InGaP2O8 (C2)

InGaP2O8 was built from GaPO4 (C2221) by replacing 50% of the Ga by Al in an ordered pattern, then replacing Al by In.

We optimised the atoms and lattice with plane-wave HSE06 in our DFT code, keeping the symmetry. For comparison we relaxed it with r2SCAN (our DFT code) and the machine-learned potential PET-OMat-S.

Computing times, on virtual CPUs of a shared AMD EPYC server
Method | k-points | One run
HSE06 (our DFT code) | 4×4×3 | 52 s on 2 CPUs
r2SCAN (our DFT code) | 6×6×4 | 83 s on 1 CPU
r2SCAN+rVV10 (our DFT code) | 6×6×4 | 48 s on 1 CPU
PBE0 (our DFT code) | 4×4×3 | 1.9 min on 1 CPU
HSE06+BSE (VASP) | 5×5×4 | not given
PET-OMat-S | n/a | under 1 s on 1 CPU
One run is the wall time to compute the 12-atom cell from scratch, at fixed geometry with those k-points, plus any analysis of its bands, orbitals and charges, which differs between methods. Semilocal runs correct the energies, forces and stresses of HSE06 (our DFT code) and PBE0 (our DFT code) for a coarse k-mesh, and a single run's time leaves them out. The time of a method with +BSE in its name includes its semilocal bands and screening, but not the run whose gap it borrows.

The formation energy's elemental references include orthorhombic P. The HSE06 k-mesh is coarse, which can put its gap about 0.05 eV off.

data_InGaP2O8
_symmetry_space_group_name_H-M 'C2'
_symmetry_Int_Tables_number 5
_cell_length_a 7.22
_cell_length_b 7.204
_cell_length_c 7.293
_cell_angle_alpha 90
_cell_angle_beta 90.08
_cell_angle_gamma 90
loop_
_atom_site_label
_atom_site_fract_x
_atom_site_fract_y
_atom_site_fract_z
O1 0.2925 0.5254 0.0818
O2 0.3157 0.4652 0.4253
O3 0.0731 0.6742 0.3024
O4 0.0572 0.3329 0.2355
P1 0.1868 0.4991 0.2621
In1 0 0.197 0
Ga1 0 0.8095 0.5

In has 4 O at 2.02 to 2.03 Å; Ga has 4 O at 1.82 Å; P has 4 O at 1.53 Å.

At 0 K, HSE06 finds no imaginary vibration at the zone centre.

Band gap (eV): HSE06 gives 5.67, r2SCAN gives 4.34
Formation energy (eV/atom): HSE06 gives −2.154, r2SCAN gives −2.221
Volume per atom (Å³): HSE06 gives 15.81, r2SCAN gives 14.62, PET-OMat-S gives 15.92
Bulk modulus (GPa): PET-OMat-S gives 15
Harmonic-mean electron mass (m_e): r2SCAN gives 0.598
Harmonic-mean hole mass (m_e): r2SCAN gives 3.52

In HSE06 the gap is nearly direct. Local-orbital LDA in the program CP2K disagrees on the volume per atom, giving 13.42 Å³. Excitons were added by the Bethe-Salpeter equation (HSE06+BSE, in VASP), on r2SCAN bands moved rigidly to the gap of HSE06. In tests, such excitons' binding energies lay 10 to 90% above those of published calculations. The ions are held still. In a polar crystal their screening weakens the real binding, at times severalfold if it is well under 1 eV. The equation's k-mesh and limited bands can put its refractive index 5% off, or 10% near the absorption edge. HSE06's gap is often 1 to 3 eV too narrow in a wide-gap crystal, and about 1 eV in a thin film, which puts the excitons too low by as much, and an index up to 15% too high. In HSE06+BSE, the lowest direct exciton's binding energy is 1.52 eV, the lowest bright exciton's energy is 4.56 eV and the mean refractive index at 589 nm is 1.62. The binding energy counts from the smallest direct gap, and that exciton is dark or weak.